Relaxed structures: Ba2ZrO4

One point defect at a time was put into Ba2ZrO4: Zr vacancy; Ba vacancy. The perfect cell has 35 atoms. Its lattice was held, and the atoms relaxed.

A neutral Zr vacancy in Ba2ZrO4 (I4/mmm), 35-atom cell, spin-polarized, relaxed in PBE (Quantum ESPRESSO):
{"group": "I4/m", "cell": {"a": 9.447, "c": 13.569}, "sites": [["Ba", "4e", 0, 0, 0.3601], ["Ba", "16i", 0.0944, 0.283, 0.1423], ["O", "4c", 0, 0.5, 0], ["O", "4e", 0, 0, 0.1808], ["O", "8h", 0.0998, 0.8026, 0.5], ["O", "8h", 0.1066, 0.7916, 0], ["O", "16i", 0.1037, 0.2968, 0.343], ["Zr", "8h", 0.0975, 0.302, 0.5]]}

A neutral Ba vacancy in Ba2ZrO4 (I4/mmm), 35-atom cell, spin-polarized, relaxed in PBE (Quantum ESPRESSO):
{"group": "I4", "cell": {"a": 9.447, "c": 13.569}, "sites": [["Ba", "2a", 0, 0, 0.7583], ["Ba", "8c", 0.0951, 0.2937, 0.2511], ["Ba", "8c", 0.1021, 0.3033, 0.5478], ["O", "2a", 0, 0, 0.2531], ["O", "2a", 0, 0, 0.562], ["O", "4b", 0, 0.5, 0.3913], ["O", "8c", 0.0974, 0.7989, 0.4022], ["O", "8c", 0.1005, 0.3292, 0.0545], ["O", "8c", 0.1043, 0.7927, 0.8958], ["O", "8c", 0.1066, 0.3025, 0.7437], ["Zr", "2a", 0, 0, 0.4059], ["Zr", "8c", 0.098, 0.2962, 0.9027]]}
